Tetragonal SrCaCu2Bi4 from first principles

This crystal was derived from SrCaMn2Bi4 (P4mm; itself made from CaMnBi2 by substitution) by replacing Mn by Cu.

PBE: plane-wave DFT (GPAW), gave the structure
SevenNet-0: machine-learned potential, relaxed for itself
LDA: plane-wave DFT (VASP), relaxed for itself

Computing times, on virtual CPUs of a shared server
Method | k-points | One run
PBE (GPAW) | 8×8×3 | 1.7 min on 4 CPUs
LDA (VASP) | 8×8×3 | not given
rSCAN (VASP) | 8×8×3 | not given
SevenNet-0 | n/a | under 1 s on 1 CPU
One run is the wall time to compute the 8-atom cell from scratch, at fixed geometry with those k-points, plus any analysis of its bands, orbitals and charges, which differs between methods.

The density of states is a broadened average over interpolated bands, and can be 20% or more from the value at the Fermi level itself. In a related crystal, the density of states at E_F still moved on a denser k-mesh.

The crystal is tetragonal (P4mm). Its primitive cell in POSCAR format:
SrCaCu2Bi4
1.0
4.623 0 0
0 0 -4.623
0 10.2827 0
Ca Cu Sr Bi
1 2 1 4
Direct
0 0 0.7711
0 0.5 0.9916
0.5 0 0.9916
0.5 0.5 0.2397
0 0.5 0.513
0.5 0 0.513
0 0 0.1376
0.5 0.5 0.8423

At 0 K, SevenNet-0 finds a vibration that is very soft or unstable.

Formation energy (eV/atom): PBE gives −0.371, SevenNet-0 gives −0.375, LDA gives −0.409
Volume per atom (Å³): PBE gives 27.47, SevenNet-0 gives 27.62, LDA gives 25.12
Density of states at E_F (states/eV per atom): PBE gives 0.48, LDA gives 0.43

It has no band gap in PBE, and the states at the Fermi level are mainly Bi p and Cu d.